Crystal record: Cu4BrCl3 (P-43m)

This crystal was modelled from CuBr (F-43m) by replacing 75% of the Br by Cl in an ordered pattern.

The geometry is from PBEsol (VASP, 500 eV cutoff) under symmetry constraints. Single-point runs followed with r2SCAN (GPAW). Values from the machine-learned potential PET-OMAD-S and PBE (ABINIT) follow a separate relaxation.

Computing times, on virtual CPUs of a shared server
Method | k-points | One run
PBEsol (VASP) | 5×5×5 | not given
PBE (ABINIT) | 5×5×5 | 3.1 min on 8 CPUs
r2SCAN (GPAW) | 5×5×5 | not given
PET-OMAD-S | n/a | under 1 s on 1 CPU
One run is the wall time to compute the 8-atom cell from scratch, at fixed geometry with those k-points, plus any analysis of its bands, orbitals and charges, which differs between methods.

The formation energy's elemental references include the Br2 molecule.

The crystal is cubic (P-43m). Its primitive cell in extended XYZ format, in Å:
8
Lattice="-5.3679 0 0 0 0 5.3679 0 5.3679 0" pbc="T T T"
Cu -0.06 5.308 0.06
Cu -0.06 2.744 2.624
Cu -2.624 2.744 0.06
Cu -2.624 5.308 2.624
Cl -1.342 4.026 4.026
Cl -1.342 1.342 1.342
Cl -4.026 4.026 1.342
Br -4.026 1.342 4.026

Cu has 1 Br at 2.43 and 3 Cl at 2.29 Å.

Property | PBEsol | PET-OMAD-S | r2SCAN | PBE
Band gap (eV) | 0.53 | n/a | 1.01 | 0.49
Formation energy (eV/atom) | −0.394 | −0.380 | n/a | n/a
Volume per atom (Å³) | 19.33 | 19.26 | n/a | 20.82
Bulk modulus (GPa) | 60 | 61 | n/a | 47
Harmonic-mean electron mass (m_e) | 0.182 | n/a | n/a | 0.193
Harmonic-mean hole mass (m_e) | 0.61 | n/a | n/a | 0.69
Shear modulus (GPa) | 11 | 10 | n/a | 11

In PBEsol the gap is direct in this ordered cell; the valence edge is mainly Cu d. The tight-binding model GFN1-xTB disagrees on the harmonic-mean hole mass, giving 2.30 m_e.

At 0 K, PBEsol finds no imaginary vibration at the zone centre.